Relaxed structures: In2Ga4P5As

A uniaxial stress strained In2Ga4P5As along [100]. Positive strain is tensile. Indices refer to the conventional cell of the ordered crystal (Cm). The atoms and the rest of the lattice relaxed, so that the only stress is the imposed one.

In2Ga4P5As (Cm), -1.2% uniaxial strain along [100], relaxed in PBEsol (VASP):
12
Lattice="0.0006 3.968 -0.0001 -0.003 0 6.5455 10.183 -1.9852 -0.0009" pbc="T T T"
Ga 4.528 -0.001 0.007
P 2.399 0 0.905
As 9.064 -0.003 0.917
P 5.485 1.983 0.88
Ga 2.312 0.001 3.267
Ga 9.048 -0.001 3.33
Ga 5.611 1.984 3.27
P 1.164 1.985 3.973
P 7.891 1.984 3.984
P 4.545 0 4.141
In 1.243 1.985 6.495
In 7.794 1.981 6.501

In2Ga4P5As (Cm), -2.4% uniaxial strain along [100], relaxed in PBEsol (VASP):
12
Lattice="0.0005 3.9857 -0.0001 -0.0032 0 6.5571 10.0594 -1.9941 -0.0012" pbc="T T T"
Ga 4.471 -0.001 0.005
P 2.352 0 0.91
As 8.936 -0.002 0.923
P 5.401 1.992 0.885
Ga 2.289 0 3.271
Ga 8.943 -0.001 3.335
Ga 5.545 1.993 3.272
P 1.165 1.993 3.982
P 7.809 1.992 3.993
P 4.505 0 4.151
In 1.226 1.993 6.503
In 7.699 1.99 6.506

In2Ga4P5As (Cm), -3.6% uniaxial strain along [100], relaxed in PBEsol (VASP):
12
Lattice="0.0005 4.005 -0.0001 -0.0029 0 6.5672 9.9357 -2.0036 -0.0009" pbc="T T T"
Ga 4.415 -0.001 0.003
P 2.304 0 0.914
As 8.806 -0.002 0.93
P 5.317 2.002 0.89
Ga 2.266 0 3.274
Ga 8.837 -0.001 3.339
Ga 5.48 2.002 3.274
P 1.168 2.003 3.991
P 7.729 2.002 4
P 4.466 0 4.16
In 1.209 2.003 6.51
In 7.603 2.001 6.51

In2Ga4P5As (Cm), -3.6% uniaxial strain along [100], other dimensions held, relaxed in PBEsol (VASP):
12
Lattice="0.0002 3.9517 0.0002 -0.0019 0.0005 6.5322 9.9358 -1.9778 0.0006" pbc="T T T"
Ga 4.417 -0.001 0.002
P 2.316 0 0.912
As 8.82 -0.005 0.929
P 5.326 1.975 0.889
Ga 2.266 0.002 3.257
Ga 8.836 0 3.325
Ga 5.478 1.976 3.259
P 1.159 1.977 3.967
P 7.719 1.976 3.979
P 4.457 0 4.141
In 1.21 1.976 6.47
In 7.602 1.971 6.474
